Crystal record: KNa2Ag3O6 (C2/m)

This crystal was modelled from RbAgO2 (Pmmm) by replacing 33.3% of the Rb by K in an ordered pattern, then rearranging the K and Rb atoms into a pattern of space group C2/m, then replacing Rb by Na.

r2SCAN: meta-GGA DFT (VASP), gave the structure
HSE06: hybrid DFT (VASP), at the r2SCAN geometry
PBEsol: plane-wave DFT (VASP), relaxed for itself

Computing times, on virtual CPUs of a shared Intel Xeon server
Method | k-points | One run
r2SCAN (VASP) | 3×3×3 | 4.1 min on 4 CPUs
PBEsol (VASP) | 3×3×3 | 4 min on 2 CPUs
r2SCAN+D4 (VASP) | 3×3×3 | 5.3 min on 4 CPUs
HSE06 (VASP) | 2×2×2 | 5.6 min on 16 CPUs
One run is the wall time to compute the 24-atom cell from scratch, at fixed geometry with those k-points, plus any analysis of its bands, orbitals and charges, which differs between methods.

A machine-learned potential finds that this structure, once disturbed, distorts and gains at least 34 meV per atom.

data_KNa2Ag3O6
_symmetry_space_group_name_H-M 'C2/m'
_symmetry_Int_Tables_number 12
_cell_length_a 8.917
_cell_length_b 11.331
_cell_length_c 7.319
_cell_angle_alpha 90
_cell_angle_beta 115.41
_cell_angle_gamma 90
loop_
_atom_site_label
_atom_site_fract_x
_atom_site_fract_y
_atom_site_fract_z
O1 0.4208 0.1292 0.1653
O2 0.4104 0.3704 0.1787
O3 0.2499 0.1283 0.5076
K1 0.1683 0 0.1677
Na1 0.665 0 0.1734
Na2 0 0 0.5
Na3 0 0.5 0.5
Ag1 0.25 0.25 0
Ag2 0.0829 0.2493 0.3364

Property | r2SCAN | HSE06 | PBEsol
Band gap (eV) | 0.66 | 1.91 | 0.36
Formation energy (eV/atom) | −0.774 | n/a | −0.706
Volume per atom (Å³) | 13.92 | n/a | 13.92
Harmonic-mean electron mass (m_e) | 0.657 | n/a | 0.612
Harmonic-mean hole mass (m_e) | 1.78 | n/a | 1.75

In r2SCAN the gap is indirect; the valence edge is mainly O p and Ag d; the conduction edge is mainly Ag d and O p. The machine-learned potential MACE-MPA-0 has no result, as it relaxes the crystal to another structure.